Relaxed structures: HfZr3Mo2Si4

Biaxial strain was applied to HfZr3Mo2Si4 in the (001) plane. Positive strain is tensile. Indices refer to the conventional cell of the ordered crystal (Amm2). On the tetragonal axes of the simpler crystal in which Zr and Hf aren't told apart, (001) is of the type {110}. The atoms and the rest of the lattice relaxed, so that the only stress is the imposed one.

HfZr3Mo2Si4 (Amm2), relaxed in HSE06:
{"group": "Amm2", "cell": {"a": 3.776, "b": 9.445, "c": 9.444}, "sites": [["Hf", "2a", 0, 0, 0.8249], ["Mo", "4e", 0.5, 0.2492, 0.7501], ["Si", "2b", 0.5, 0, 0.3724], ["Si", "2b", 0.5, 0, 0.6282], ["Si", "4e", 0.5, 0.1274, 0.9997], ["Zr", "2a", 0, 0, 0.1746], ["Zr", "4d", 0, 0.175, 0.5002]]}

HfZr3Mo2Si4 (Amm2), relaxed in HSE12:
{"group": "Amm2", "cell": {"a": 3.77, "b": 9.438, "c": 9.437}, "sites": [["Hf", "2a", 0, 0, 0.8248], ["Mo", "4e", 0.5, 0.2492, 0.7501], ["Si", "2b", 0.5, 0, 0.3725], ["Si", "2b", 0.5, 0, 0.628], ["Si", "4e", 0.5, 0.1272, 0.9997], ["Zr", "2a", 0, 0, 0.1747], ["Zr", "4d", 0, 0.1751, 0.5002]]}

HfZr3Mo2Si4 (Amm2), -2% biaxial strain in the (001) plane, relaxed in r2SCAN:
{"group": "Amm2", "cell": {"a": 3.71, "b": 9.289, "c": 9.594}, "sites": [["Hf", "2a", 0, 0, 0.8241], ["Mo", "4e", 0.5, 0.2491, 0.7502], ["Si", "2b", 0.5, 0, 0.3736], ["Si", "2b", 0.5, 0, 0.6277], ["Si", "4e", 0.5, 0.1267, 0.9991], ["Zr", "2a", 0, 0, 0.1754], ["Zr", "4d", 0, 0.1745, 0.5004]]}

HfZr3Mo2Si4 (Amm2), -2% biaxial strain in the (001) plane, relaxed in PBEsol:
{"group": "Amm2", "cell": {"a": 3.676, "b": 9.232, "c": 9.541}, "sites": [["Hf", "2a", 0, 0, 0.8243], ["Mo", "4e", 0.5, 0.2492, 0.7502], ["Si", "2b", 0.5, 0, 0.3729], ["Si", "2b", 0.5, 0, 0.6281], ["Si", "4e", 0.5, 0.1274, 0.9993], ["Zr", "2a", 0, 0, 0.1752], ["Zr", "4d", 0, 0.1742, 0.5003]]}

HfZr3Mo2Si4 (Amm2), -2% biaxial strain in the (001) plane, relaxed in HSE06:
{"group": "Amm2", "cell": {"a": 3.7, "b": 9.257, "c": 9.567}, "sites": [["Hf", "2a", 0, 0, 0.8239], ["Mo", "4e", 0.5, 0.2492, 0.7502], ["Si", "2b", 0.5, 0, 0.3731], ["Si", "2b", 0.5, 0, 0.6274], ["Si", "4e", 0.5, 0.1272, 0.9996], ["Zr", "2a", 0, 0, 0.1756], ["Zr", "4d", 0, 0.1744, 0.5001]]}

HfZr3Mo2Si4 (Amm2), -2% biaxial strain in the (001) plane, relaxed in HSE12:
{"group": "Amm2", "cell": {"a": 3.694, "b": 9.25, "c": 9.56}, "sites": [["Hf", "2a", 0, 0, 0.8238], ["Mo", "4e", 0.5, 0.2492, 0.7502], ["Si", "2b", 0.5, 0, 0.3733], ["Si", "2b", 0.5, 0, 0.6272], ["Si", "4e", 0.5, 0.127, 0.9997], ["Zr", "2a", 0, 0, 0.1758], ["Zr", "4d", 0, 0.1744, 0.5001]]}

HfZr3Mo2Si4 (Amm2), -1% biaxial strain in the (001) plane, relaxed in r2SCAN:
{"group": "Amm2", "cell": {"a": 3.748, "b": 9.384, "c": 9.529}, "sites": [["Hf", "2a", 0, 0, 0.8246], ["Mo", "4e", 0.5, 0.2491, 0.7501], ["Si", "2b", 0.5, 0, 0.3732], ["Si", "2b", 0.5, 0, 0.6281], ["Si", "4e", 0.5, 0.1268, 0.9991], ["Zr", "2a", 0, 0, 0.1749], ["Zr", "4d", 0, 0.1748, 0.5004]]}

HfZr3Mo2Si4 (Amm2), -1% biaxial strain in the (001) plane, relaxed in PBEsol:
{"group": "Amm2", "cell": {"a": 3.713, "b": 9.326, "c": 9.475}, "sites": [["Hf", "2a", 0, 0, 0.8248], ["Mo", "4e", 0.5, 0.2492, 0.7501], ["Si", "2b", 0.5, 0, 0.3725], ["Si", "2b", 0.5, 0, 0.6284], ["Si", "4e", 0.5, 0.1275, 0.9993], ["Zr", "2a", 0, 0, 0.1747], ["Zr", "4d", 0, 0.1745, 0.5003]]}

HfZr3Mo2Si4 (Amm2), -1% biaxial strain in the (001) plane, relaxed in HSE06:
{"group": "Amm2", "cell": {"a": 3.738, "b": 9.351, "c": 9.504}, "sites": [["Hf", "2a", 0, 0, 0.8244], ["Mo", "4e", 0.5, 0.2492, 0.7501], ["Si", "2b", 0.5, 0, 0.3728], ["Si", "2b", 0.5, 0, 0.6278], ["Si", "4e", 0.5, 0.1273, 0.9997], ["Zr", "2a", 0, 0, 0.1751], ["Zr", "4d", 0, 0.1747, 0.5001]]}

HfZr3Mo2Si4 (Amm2), -1% biaxial strain in the (001) plane, relaxed in HSE12:
{"group": "Amm2", "cell": {"a": 3.732, "b": 9.344, "c": 9.497}, "sites": [["Hf", "2a", 0, 0, 0.8243], ["Mo", "4e", 0.5, 0.2492, 0.7501], ["Si", "2b", 0.5, 0, 0.3729], ["Si", "2b", 0.5, 0, 0.6276], ["Si", "4e", 0.5, 0.1271, 0.9997], ["Zr", "2a", 0, 0, 0.1752], ["Zr", "4d", 0, 0.1747, 0.5001]]}

HfZr3Mo2Si4 (Amm2), +1% biaxial strain in the (001) plane, relaxed in r2SCAN:
{"group": "Amm2", "cell": {"a": 3.824, "b": 9.574, "c": 9.409}, "sites": [["Hf", "2a", 0, 0, 0.8254], ["Mo", "4e", 0.5, 0.2491, 0.7501], ["Si", "2b", 0.5, 0, 0.3724], ["Si", "2b", 0.5, 0, 0.629], ["Si", "4e", 0.5, 0.127, 0.9991], ["Zr", "2a", 0, 0, 0.174], ["Zr", "4d", 0, 0.1754, 0.5004]]}

HfZr3Mo2Si4 (Amm2), +1% biaxial strain in the (001) plane, relaxed in PBEsol:
{"group": "Amm2", "cell": {"a": 3.788, "b": 9.515, "c": 9.354}, "sites": [["Hf", "2a", 0, 0, 0.8257], ["Mo", "4e", 0.5, 0.2492, 0.7501], ["Si", "2b", 0.5, 0, 0.3717], ["Si", "2b", 0.5, 0, 0.6294], ["Si", "4e", 0.5, 0.1277, 0.9994], ["Zr", "2a", 0, 0, 0.1738], ["Zr", "4d", 0, 0.1751, 0.5003]]}

HfZr3Mo2Si4 (Amm2), +1% biaxial strain in the (001) plane, relaxed in HSE06:
{"group": "Amm2", "cell": {"a": 3.813, "b": 9.54, "c": 9.386}, "sites": [["Hf", "2a", 0, 0, 0.8253], ["Mo", "4e", 0.5, 0.2492, 0.7501], ["Si", "2b", 0.5, 0, 0.3719], ["Si", "2b", 0.5, 0, 0.6287], ["Si", "4e", 0.5, 0.1275, 0.9997], ["Zr", "2a", 0, 0, 0.1742], ["Zr", "4d", 0, 0.1753, 0.5002]]}

HfZr3Mo2Si4 (Amm2), +1% biaxial strain in the (001) plane, relaxed in HSE12:
{"group": "Amm2", "cell": {"a": 3.807, "b": 9.533, "c": 9.38}, "sites": [["Hf", "2a", 0, 0, 0.8252], ["Mo", "4e", 0.5, 0.2492, 0.7501], ["Si", "2b", 0.5, 0, 0.3721], ["Si", "2b", 0.5, 0, 0.6285], ["Si", "4e", 0.5, 0.1273, 0.9997], ["Zr", "2a", 0, 0, 0.1743], ["Zr", "4d", 0, 0.1754, 0.5002]]}

HfZr3Mo2Si4 (Amm2), +2% biaxial strain in the (001) plane, relaxed in r2SCAN:
{"group": "Amm2", "cell": {"a": 3.862, "b": 9.669, "c": 9.351}, "sites": [["Hf", "2a", 0, 0, 0.8258], ["Mo", "4e", 0.5, 0.2491, 0.75], ["Si", "2b", 0.5, 0, 0.3719], ["Si", "2b", 0.5, 0, 0.6295], ["Si", "4e", 0.5, 0.1271, 0.9991], ["Zr", "2a", 0, 0, 0.1736], ["Zr", "4d", 0, 0.1758, 0.5004]]}

HfZr3Mo2Si4 (Amm2), +2% biaxial strain in the (001) plane, relaxed in PBEsol:
{"group": "Amm2", "cell": {"a": 3.826, "b": 9.609, "c": 9.296}, "sites": [["Hf", "2a", 0, 0, 0.8261], ["Mo", "4e", 0.5, 0.2492, 0.75], ["Si", "2b", 0.5, 0, 0.3712], ["Si", "2b", 0.5, 0, 0.6299], ["Si", "4e", 0.5, 0.1278, 0.9994], ["Zr", "2a", 0, 0, 0.1734], ["Zr", "4d", 0, 0.1755, 0.5003]]}

HfZr3Mo2Si4 (Amm2), +2% biaxial strain in the (001) plane, relaxed in HSE06:
{"group": "Amm2", "cell": {"a": 3.851, "b": 9.634, "c": 9.329}, "sites": [["Hf", "2a", 0, 0, 0.8257], ["Mo", "4e", 0.5, 0.2492, 0.7501], ["Si", "2b", 0.5, 0, 0.3715], ["Si", "2b", 0.5, 0, 0.6292], ["Si", "4e", 0.5, 0.1275, 0.9997], ["Zr", "2a", 0, 0, 0.1738], ["Zr", "4d", 0, 0.1757, 0.5002]]}

HfZr3Mo2Si4 (Amm2), +2% biaxial strain in the (001) plane, relaxed in HSE12:
{"group": "Amm2", "cell": {"a": 3.845, "b": 9.627, "c": 9.323}, "sites": [["Hf", "2a", 0, 0, 0.8256], ["Mo", "4e", 0.5, 0.2492, 0.7501], ["Si", "2b", 0.5, 0, 0.3717], ["Si", "2b", 0.5, 0, 0.629], ["Si", "4e", 0.5, 0.1274, 0.9997], ["Zr", "2a", 0, 0, 0.174], ["Zr", "4d", 0, 0.1757, 0.5002]]}

HfZr3Mo2Si4 (Amm2), +2% biaxial strain in the (001) plane, other dimensions held, relaxed in r2SCAN:
{"group": "Amm2", "cell": {"a": 3.862, "b": 9.669, "c": 9.468}, "sites": [["Hf", "2a", 0, 0, 0.8256], ["Mo", "4e", 0.5, 0.249, 0.7501], ["Si", "2b", 0.5, 0, 0.3722], ["Si", "2b", 0.5, 0, 0.6293], ["Si", "4e", 0.5, 0.1272, 0.9991], ["Zr", "2a", 0, 0, 0.1738], ["Zr", "4d", 0, 0.1754, 0.5004]]}

HfZr3Mo2Si4 (Amm2), +2% biaxial strain in the (001) plane, other dimensions held, relaxed in PBEsol:
{"group": "Amm2", "cell": {"a": 3.826, "b": 9.609, "c": 9.414}, "sites": [["Hf", "2a", 0, 0, 0.8259], ["Mo", "4e", 0.5, 0.2491, 0.7501], ["Si", "2b", 0.5, 0, 0.3714], ["Si", "2b", 0.5, 0, 0.6297], ["Si", "4e", 0.5, 0.1279, 0.9994], ["Zr", "2a", 0, 0, 0.1736], ["Zr", "4d", 0, 0.1751, 0.5003]]}

HfZr3Mo2Si4 (Amm2), +2% biaxial strain in the (001) plane, other dimensions held, relaxed in HSE06:
{"group": "Amm2", "cell": {"a": 3.851, "b": 9.634, "c": 9.444}, "sites": [["Hf", "2a", 0, 0, 0.8254], ["Mo", "4e", 0.5, 0.2491, 0.7501], ["Si", "2b", 0.5, 0, 0.3717], ["Si", "2b", 0.5, 0, 0.6289], ["Si", "4e", 0.5, 0.1277, 0.9997], ["Zr", "2a", 0, 0, 0.1741], ["Zr", "4d", 0, 0.1753, 0.5002]]}

HfZr3Mo2Si4 (Amm2), +2% biaxial strain in the (001) plane, other dimensions held, relaxed in HSE12:
{"group": "Amm2", "cell": {"a": 3.845, "b": 9.627, "c": 9.437}, "sites": [["Hf", "2a", 0, 0, 0.8253], ["Mo", "4e", 0.5, 0.2492, 0.7501], ["Si", "2b", 0.5, 0, 0.3719], ["Si", "2b", 0.5, 0, 0.6287], ["Si", "4e", 0.5, 0.1274, 0.9997], ["Zr", "2a", 0, 0, 0.1742], ["Zr", "4d", 0, 0.1754, 0.5002]]}
